Mn2NiV6O18 (P-1)

The starting structure is that of NiV2O6 (P-1), with the Ni on one of its sites replaced by Mn.

VASP relaxed the atoms and the lattice in PBE+U, with PBE PAW potentials (O, V_pv, Mn_pv, Ni_pv), a 520 eV cutoff, Gaussian smearing of 0.05 eV, U = 3.25 eV on V d, U = 3.9 eV on Mn d, U = 6.2 eV on Ni d and 5×3×3 k-points along the computed cell's own vectors. r2SCAN was run once at that geometry, with no U, from the same starting spins. The spins are collinear and spin–orbit coupling is left out, so no moment has an orbital part. An atom's moment is the part within a sphere round it, so the atoms' moments needn't add up to the cell's. In a test, such moments on V to Ni lay typically 0.2 to 0.4 μB from measured ordered moments. In a test, a search of spin orders like the one below ended with antiparallel spins for three in four known antiferromagnets, and with parallel ones for seven in eight ferromagnets.

Computing times, on virtual CPUs of a shared server
Method | k-points | Work | Runs | Total CPU time
PBE+U (VASP) | 5×3×3 | 1 cell of 27 atoms, relaxed | 8 | 12 h
r2SCAN (VASP) | 5×3×3 | 1 cell of 27 atoms, fixed geometry | 1 | 4.4 h
A total includes any relaxation, mostly from another method's geometry, and further runs for band edges, spin states, other properties or references, whose cells and meshes can differ.

The PBE+U formation energy is against the pure elements, each relaxed by the same method but with no U on V, Mn or Ni. It includes the fitted corrections of Wang et al. (2021) that the Materials Project uses: −0.687 eV for each O, −1.700 eV for each V, −1.668 eV for each Mn and −2.541 eV for each Ni. In a test on known compounds, such values lay typically 0.05 eV per atom from measured enthalpies, and over 0.18 in one case of ten. It doesn't show whether the crystal is stable against other compounds.

The crystal is triclinic (P-1). Its 27-atom cell in POSCAR format:
Mn2NiV6O18
1.0
4.9559 0.1237 0.0192
-0.4554 7.3345 -0.0293
-0.031 -1.938 8.9722
O V Mn Ni
18 6 2 1
Direct
0.8244 0.478 0.2476
0.1756 0.522 0.7524
0.316 0.5337 0.4225
0.684 0.4663 0.5775
0.3129 0.532 0.0885
0.6871 0.468 0.9115
0.374 0.2296 0.204
0.626 0.7704 0.796
0.6644 0.8314 0.1004
0.3285 0.1645 0.4823
0.6715 0.8355 0.5177
0.1813 0.8455 0.6336
0.8187 0.1545 0.3664
0.8945 0.1769 0.6947
0.1055 0.8231 0.3053
0.8213 0.1573 0.0186
0.1787 0.8427 0.9814
0.3356 0.1686 0.8996
0.8677 0.415 0.7356
0.1323 0.585 0.2644
0.5332 0.2881 0.3964
0.4668 0.7119 0.6036
0.5357 0.291 0.0312
0.4643 0.709 0.9688
0.9854 0.9771 0.828
0.0146 0.0229 0.172
0 0 0.5

Spin moments in μB, in the same order of atoms:
PBE+U: −0.01 −0.01 −0.01 −0.01 −0.01 −0.01 −0.01 −0.01 −0.03 0.00 0.00 −0.02 −0.02 0.00 0.00 −0.04 −0.04 −0.03 0.11 0.11 0.19 0.19 0.25 0.25 4.54 4.54 1.78
r2SCAN: 0.00 0.00 0.00 0.00 0.00 0.00 0.00 0.00 −0.02 0.02 0.02 0.00 0.00 0.02 0.02 −0.03 −0.03 −0.02 0.12 0.12 0.22 0.22 0.29 0.29 4.38 4.38 1.64

Net spin moment of the 27-atom cell: PBE+U gives 12.00 μB, r2SCAN gives 11.98 μB
Formation energy: PBE+U gives −2.231 eV/atom
Volume: PBE+U gives 12.09 Å³ per atom

In PBE+U the state given has parallel spins, and a gap at the computed k-points. Its spins started with sizes of 3 μB on V, 5 μB on Mn and 3 μB on Ni. The crystal was first relaxed from a start with parallel spins, and two other patterns of signs were then tried at that geometry. The first state is the one given. The nearest other had antiparallel spins that don't cancel, with a net moment of 2.00 μB for this cell, and lay 3 meV per atom of Mn or Ni above it. So small a difference leaves the true order open. The relaxation kept the symmetry of the atoms and their starting spins. Any distortions of under 0.02 Å were then averaged out.